Relaxed structures: Ga2AsSb

Hydrostatic pressure was applied to Ga2AsSb. The atoms and the lattice relaxed at each pressure.

Ga2AsSb (P-4m2), unstable to distortion according to a learned potential, relaxed in PBE (GPAW):
{"group": "P-4m2", "cell": {"a": 5.303, "c": 3.102}, "sites": [["As", "1b", 0.5, 0.5, 0], ["Ga", "2g", 0, 0.5, 0.8286], ["Sb", "1d", 0, 0, 0.5]]}

Ga2AsSb (P-4m2), at 1 GPa, relaxed in PBE (GPAW):
{"group": "P-4m2", "cell": {"a": 5.282, "c": 3.075}, "sites": [["As", "1b", 0.5, 0.5, 0], ["Ga", "2g", 0, 0.5, 0.8296], ["Sb", "1d", 0, 0, 0.5]]}

Ga2AsSb (P-4m2), at 2 GPa, relaxed in PBE (GPAW):
{"group": "P-4m2", "cell": {"a": 5.262, "c": 3.051}, "sites": [["As", "1b", 0.5, 0.5, 0], ["Ga", "2g", 0, 0.5, 0.8304], ["Sb", "1d", 0, 0, 0.5]]}

Ga2AsSb (P-4m2), at 3 GPa, relaxed in PBE (GPAW):
{"group": "P-4m2", "cell": {"a": 5.244, "c": 3.029}, "sites": [["As", "1b", 0.5, 0.5, 0], ["Ga", "2g", 0, 0.5, 0.831], ["Sb", "1d", 0, 0, 0.5]]}
